Relaxed structures: SeO2

In SeO2, every Se atom was replaced by S or Te. Each began in the structure of SeO2, and the atoms and the lattice relaxed within its symmetry.

SO2 (P42/mbc), unstable to distortion according to a learned potential, relaxed in r2SCAN+D3(BJ):
{"group": "P4_2/mbc", "cell": {"a": 8.35, "c": 4.796}, "sites": [["O", "8g", 0.1358, 0.3642, 0.25], ["O", "8h", 0.0351, 0.8227, 0], ["S", "8h", 0.1313, 0.2249, 0]]}

SO2 (P42/mbc), unstable to distortion according to a learned potential, relaxed in rVV10:
{"group": "P4_2/mbc", "cell": {"a": 8.387, "c": 4.895}, "sites": [["O", "8g", 0.1308, 0.3692, 0.25], ["O", "8h", 0.0404, 0.8222, 0], ["S", "8h", 0.1274, 0.2268, 0]]}

SO2 (P42/mbc), unstable to distortion according to a learned potential, relaxed in HSE06+D3(BJ):
{"group": "P4_2/mbc", "cell": {"a": 8.409, "c": 4.75}, "sites": [["O", "8g", 0.1342, 0.3658, 0.25], ["O", "8h", 0.0347, 0.8186, 0], ["S", "8h", 0.1293, 0.2293, 0]]}
